Computed properties of CsHI2 (C2/c)

The starting structure is a calculated one from the Alexandria database (agm003624226).

How was it computed?
The geometry is from r2SCAN+rVV10 (our DFT code, 500 eV cutoff) under symmetry constraints. Single-point runs followed with the hybrid HSE06 (VASP) and TASK (VASP). Values from rVV10 (our DFT code) follow a separate relaxation.

Computing times, on virtual CPUs of a shared AMD EPYC server
Method | k-points | One run
r2SCAN+rVV10 (our DFT code) | 5×5×3 | 38 s on 2 CPUs
r2SCAN+rVV10 (VASP) | 5×5×3 | not given
rVV10 (our DFT code) | 5×5×3 | 43 s on 1 CPU
LAK (VASP) | 5×5×3 | not given
TASK (VASP) | 5×5×3 | not given
DD-r2SCANH (VASP) | 3×3×2 | not given
HSE06 (VASP) | 3×3×2 | not given
HSE06+BSE (VASP) | 4×4×2 | not given
One run is the wall time to compute the 8-atom cell from scratch, at fixed geometry with those k-points, plus any analysis of its bands, orbitals and charges, which differs between methods. One run of DD-r2SCANH (VASP) leaves out the run for its permittivity. The time of a method with +BSE in its name includes its semilocal bands and screening, but not the run whose gap it borrows.

Spin-orbit coupling is left out of the properties listed below, though the crystal holds I. The formation energy's elemental references include the I2 molecule. TASK is a meta-GGA for band gaps, whose exchange depends strongly on the kinetic energy density, with LDA correlation.

Where are the atoms?
data_CsHI2
_symmetry_space_group_name_H-M 'C2/c'
_symmetry_Int_Tables_number 15
_cell_length_a 11.839
_cell_length_b 6.147
_cell_length_c 11.227
_cell_angle_alpha 90
_cell_angle_beta 118.26
_cell_angle_gamma 90
loop_
_atom_site_label
_atom_site_fract_x
_atom_site_fract_y
_atom_site_fract_z
H1 0 0 0
I1 0.116 0.222 0.6123
Cs1 0.25 0.25 0

What does the calculation predict?
Property | r2SCAN+rVV10 | HSE06 | rVV10 | TASK
Band gap (eV) | 4.39 | 4.90 | 3.46 | 5.36
Formation energy (eV/atom) | −1.069 | n/a | −1.001 | n/a
Volume per atom (Å³) | 44.98 | n/a | 44.26 | n/a
Bulk modulus (GPa) | n/a | n/a | 9 | n/a
Harmonic-mean electron mass (m_e) | 0.405 | n/a | 0.348 | 1.241
Harmonic-mean hole mass (m_e) | 1.02 | n/a | 0.86 | 1.18

In r2SCAN+rVV10 the gap is indirect; the valence edge is mainly I p. Local-orbital LDA in the program SIESTA disagrees on the volume per atom, giving 40.88 Å³. LDA in the program VASP disagrees on the volume per atom, giving 40.93 Å³. Excitons were added by the Bethe-Salpeter equation (HSE06+BSE, in VASP), on PBEsol bands moved rigidly to the gap of HSE06. In tests, such excitons' binding energies lay up to 35% above those of published calculations. The ions are held still. In a polar crystal their screening weakens the real binding, at times severalfold if it is well under 1 eV. The equation's k-mesh and limited bands can put its refractive index 5% off, or 10% near the absorption edge. HSE06's gap is often 1 to 3 eV too narrow in a wide-gap crystal, and about 1 eV in a thin film, which puts the excitons too low by as much, and an index up to 15% too high. In HSE06+BSE, the lowest direct exciton's binding energy is 1.49 eV, the lowest bright exciton's energy is 3.85 eV and the mean refractive index at 589 nm is 2.05. The binding energy counts from the smallest direct gap, and that exciton is dark or weak.

What is known of its stability?
At 0 K, r2SCAN+rVV10 finds no imaginary vibration at the zone centre, though rVV10 finds a vibration that is very soft or unstable.